Relaxed structures: RbMg4Sb3

In RbMg4Sb3, one Mg atom in 16 (4-fold site) was replaced by In or Bi. All runs used one cell of 32 atoms, in which the atoms and the lattice relaxed.

RbMg4Sb3 (R-3m), relaxed in MS0 (VASP):
{"group": "R-3m", "cell": {"a": 4.752, "c": 39.048}, "sites": [["Mg", "6c", 0, 0, 0.1968], ["Mg", "6c", 0, 0, 0.4166], ["Rb", "3a", 0, 0, 0], ["Sb", "3b", 0, 0, 0.5], ["Sb", "6c", 0, 0, 0.2672]]}

RbMg4Sb3 (R-3m), relaxed in HSE12 (our DFT code):
{"group": "R-3m", "cell": {"a": 4.733, "c": 38.921}, "sites": [["Mg", "6c", 0, 0, 0.1969], ["Mg", "6c", 0, 0, 0.4164], ["Rb", "3a", 0, 0, 0], ["Sb", "3b", 0, 0, 0.5], ["Sb", "6c", 0, 0, 0.2673]]}

RbMg4Sb3 (R-3m), relaxed in HSE06 (our DFT code):
{"group": "R-3m", "cell": {"a": 4.738, "c": 38.944}, "sites": [["Mg", "6c", 0, 0, 0.1969], ["Mg", "6c", 0, 0, 0.4165], ["Rb", "3a", 0, 0, 0], ["Sb", "3b", 0, 0, 0.5], ["Sb", "6c", 0, 0, 0.2673]]}

In substituting for Mg (4-fold site) in RbMg4Sb3 (R-3m), 1 in 16, spin-polarized, relaxed in r2SCAN (our DFT code):
{"group": "R3m", "cell": {"a": 9.54, "c": 38.682}, "sites": [["In", "3a", 0, 0, 0.3054], ["Mg", "3a", 0, 0, 0.0829], ["Mg", "3a", 0, 0, 0.6977], ["Mg", "3a", 0, 0, 0.9171], ["Mg", "9b", 0.0026, 0.5013, 0.3034], ["Mg", "9b", 0.1669, 0.3337, 0.417], ["Mg", "9b", 0.1677, 0.3354, 0.0295], ["Mg", "9b", 0.169, 0.338, 0.2496], ["Rb", "3a", 0, 0, 0.4995], ["Rb", "9b", 0.001, 0.5005, 0.4996], ["Sb", "3a", 0, 0, 0.2325], ["Sb", "3a", 0, 0, 0.7685], ["Sb", "3a", 0, 0, 0.9996], ["Sb", "9b", 0.0003, 0.5001, 0.7671], ["Sb", "9b", 0.1672, 0.3345, 0.5656], ["Sb", "9b", 0.1711, 0.3422, 0.3338]]}

In substituting for Mg (4-fold site) in RbMg4Sb3 (R-3m), 1 in 16, spin-polarized, relaxed in PBEsol (our DFT code):
{"group": "R3m", "cell": {"a": 9.497, "c": 38.195}, "sites": [["In", "3a", 0, 0, 0.6947], ["Mg", "3a", 0, 0, 0.0832], ["Mg", "3a", 0, 0, 0.3021], ["Mg", "3a", 0, 0, 0.917], ["Mg", "9b", 0.0002, 0.5001, 0.9162], ["Mg", "9b", 0.002, 0.501, 0.3036], ["Mg", "9b", 0.0044, 0.5022, 0.0838], ["Mg", "9b", 0.1675, 0.335, 0.0303], ["Rb", "3a", 0, 0, 0.5005], ["Rb", "9b", 0.167, 0.3339, 0.8336], ["Sb", "3a", 0, 0, 0.0004], ["Sb", "3a", 0, 0, 0.2304], ["Sb", "3a", 0, 0, 0.7684], ["Sb", "9b", 0.0011, 0.5005, 0.7689], ["Sb", "9b", 0.0079, 0.504, 0.9997], ["Sb", "9b", 0.1668, 0.3337, 0.5651]]}

In substituting for Mg (4-fold site) in RbMg4Sb3 (R-3m), 1 in 16, spin-polarized, relaxed in MS0 (VASP):
{"group": "R3m", "cell": {"a": 9.56, "c": 38.856}, "sites": [["In", "3a", 0, 0, 0.806], ["Mg", "3a", 0, 0, 0.1977], ["Mg", "3a", 0, 0, 0.4171], ["Mg", "3a", 0, 0, 0.5825], ["Mg", "9b", 0.002, 0.501, 0.8034], ["Mg", "9b", 0.1668, 0.3336, 0.9168], ["Mg", "9b", 0.1679, 0.3359, 0.5292], ["Mg", "9b", 0.1688, 0.3376, 0.75], ["Rb", "3a", 0, 0, 0.9995], ["Rb", "9b", 0.0007, 0.5003, 0.9997], ["Sb", "3a", 0, 0, 0.2683], ["Sb", "3a", 0, 0, 0.4996], ["Sb", "3a", 0, 0, 0.7333], ["Sb", "9b", 0.0003, 0.5002, 0.2667], ["Sb", "9b", 0.1672, 0.3343, 0.0658], ["Sb", "9b", 0.1707, 0.3415, 0.8336]]}

In substituting for Mg (4-fold site) in RbMg4Sb3 (R-3m), 1 in 16, spin-polarized, relaxed in HSE06 (our DFT code):
{"group": "R3m", "cell": {"a": 9.537, "c": 38.779}, "sites": [["In", "3a", 0, 0, 0.6941], ["Mg", "3a", 0, 0, 0.0829], ["Mg", "3a", 0, 0, 0.3022], ["Mg", "3a", 0, 0, 0.9172], ["Mg", "9b", 0.0005, 0.5003, 0.9164], ["Mg", "9b", 0.0016, 0.5008, 0.3039], ["Mg", "9b", 0.0046, 0.5023, 0.0836], ["Mg", "9b", 0.168, 0.3361, 0.03], ["Rb", "3a", 0, 0, 0.5006], ["Rb", "9b", 0.1671, 0.3342, 0.8337], ["Sb", "3a", 0, 0, 0.0005], ["Sb", "3a", 0, 0, 0.2315], ["Sb", "3a", 0, 0, 0.767], ["Sb", "9b", 0.0011, 0.5006, 0.7676], ["Sb", "9b", 0.0086, 0.5043, 0.9997], ["Sb", "9b", 0.1668, 0.3336, 0.5665]]}

Bi substituting for Mg (4-fold site) in RbMg4Sb3 (R-3m), 1 in 16, spin-polarized, relaxed in r2SCAN (our DFT code):
{"group": "R3m", "cell": {"a": 9.574, "c": 38.854}, "sites": [["Bi", "3a", 0, 0, 0.6972], ["Mg", "3a", 0, 0, 0.0821], ["Mg", "3a", 0, 0, 0.3], ["Mg", "3a", 0, 0, 0.9172], ["Mg", "9b", 0.0006, 0.5003, 0.916], ["Mg", "9b", 0.0013, 0.5006, 0.3042], ["Mg", "9b", 0.0066, 0.5033, 0.0841], ["Mg", "9b", 0.1686, 0.3372, 0.0294], ["Rb", "3a", 0, 0, 0.5008], ["Rb", "9b", 0.1685, 0.337, 0.8343], ["Sb", "3a", 0, 0, 0.0005], ["Sb", "3a", 0, 0, 0.2298], ["Sb", "3a", 0, 0, 0.7716], ["Sb", "9b", 0.0023, 0.5011, 0.7672], ["Sb", "9b", 0.0187, 0.5093, 0.9983], ["Sb", "9b", 0.1669, 0.3338, 0.5667]]}

Bi substituting for Mg (4-fold site) in RbMg4Sb3 (R-3m), 1 in 16, spin-polarized, relaxed in PBEsol (our DFT code):
{"group": "R3m", "cell": {"a": 9.547, "c": 38.193}, "sites": [["Bi", "3a", 0, 0, 0.3049], ["Mg", "3a", 0, 0, 0.0829], ["Mg", "3a", 0, 0, 0.6991], ["Mg", "3a", 0, 0, 0.9173], ["Mg", "9b", 0, 0.5, 0.084], ["Mg", "9b", 0.0004, 0.5002, 0.3035], ["Mg", "9b", 0.1668, 0.3336, 0.0291], ["Mg", "9b", 0.1703, 0.3407, 0.2496], ["Rb", "3a", 0, 0, 0.4993], ["Rb", "9b", 0.0025, 0.5012, 0.4992], ["Sb", "3a", 0, 0, 0.2291], ["Sb", "3a", 0, 0, 0.7705], ["Sb", "3a", 0, 0, 0.9996], ["Sb", "9b", 0.0006, 0.5003, 0.7679], ["Sb", "9b", 0.1678, 0.3357, 0.5646], ["Sb", "9b", 0.1754, 0.3508, 0.3345]]}

Bi substituting for Mg (4-fold site) in RbMg4Sb3 (R-3m), 1 in 16, spin-polarized, relaxed in MS0 (VASP):
{"group": "R3m", "cell": {"a": 9.605, "c": 38.904}, "sites": [["Bi", "3a", 0, 0, 0.1939], ["Mg", "3a", 0, 0, 0.4177], ["Mg", "3a", 0, 0, 0.5826], ["Mg", "3a", 0, 0, 0.8002], ["Mg", "9b", 0.0006, 0.5003, 0.4163], ["Mg", "9b", 0.0012, 0.5006, 0.8048], ["Mg", "9b", 0.0065, 0.5032, 0.5835], ["Mg", "9b", 0.1678, 0.3357, 0.5297], ["Rb", "3a", 0, 0, 0.0009], ["Rb", "9b", 0.1674, 0.3347, 0.334], ["Sb", "3a", 0, 0, 0.2687], ["Sb", "3a", 0, 0, 0.5008], ["Sb", "3a", 0, 0, 0.73], ["Sb", "9b", 0.0018, 0.5009, 0.2674], ["Sb", "9b", 0.0192, 0.5096, 0.4988], ["Sb", "9b", 0.167, 0.3339, 0.0672]]}

Bi substituting for Mg (4-fold site) in RbMg4Sb3 (R-3m), 1 in 16, spin-polarized, relaxed in HSE12 (our DFT code):
{"group": "R3m", "cell": {"a": 9.563, "c": 38.937}, "sites": [["Bi", "3a", 0, 0, 0.6962], ["Mg", "3a", 0, 0, 0.0823], ["Mg", "3a", 0, 0, 0.2998], ["Mg", "3a", 0, 0, 0.9172], ["Mg", "9b", 0.0006, 0.5003, 0.3043], ["Mg", "9b", 0.0009, 0.5005, 0.9159], ["Mg", "9b", 0.0069, 0.5035, 0.0841], ["Mg", "9b", 0.1685, 0.3371, 0.0296], ["Rb", "3a", 0, 0, 0.5009], ["Rb", "9b", 0.1681, 0.3362, 0.8342], ["Sb", "3a", 0, 0, 0.0007], ["Sb", "3a", 0, 0, 0.2297], ["Sb", "3a", 0, 0, 0.7703], ["Sb", "9b", 0.0021, 0.5011, 0.7672], ["Sb", "9b", 0.0188, 0.5094, 0.9986], ["Sb", "9b", 0.1669, 0.3338, 0.567]]}

Bi substituting for Mg (4-fold site) in RbMg4Sb3 (R-3m), 1 in 16, spin-polarized, relaxed in HSE06 (our DFT code):
{"group": "R3m", "cell": {"a": 9.578, "c": 38.887}, "sites": [["Bi", "3a", 0, 0, 0.1957], ["Mg", "3a", 0, 0, 0.4173], ["Mg", "3a", 0, 0, 0.5822], ["Mg", "3a", 0, 0, 0.8002], ["Mg", "9b", 0.0004, 0.5002, 0.8044], ["Mg", "9b", 0.0007, 0.5004, 0.4161], ["Mg", "9b", 0.0072, 0.5036, 0.5838], ["Mg", "9b", 0.1682, 0.3365, 0.5296], ["Rb", "3a", 0, 0, 0.0008], ["Rb", "9b", 0.1681, 0.3362, 0.3342], ["Sb", "3a", 0, 0, 0.27], ["Sb", "3a", 0, 0, 0.5007], ["Sb", "3a", 0, 0, 0.73], ["Sb", "9b", 0.0021, 0.5011, 0.2673], ["Sb", "9b", 0.0185, 0.5093, 0.4987], ["Sb", "9b", 0.1669, 0.3338, 0.0669]]}
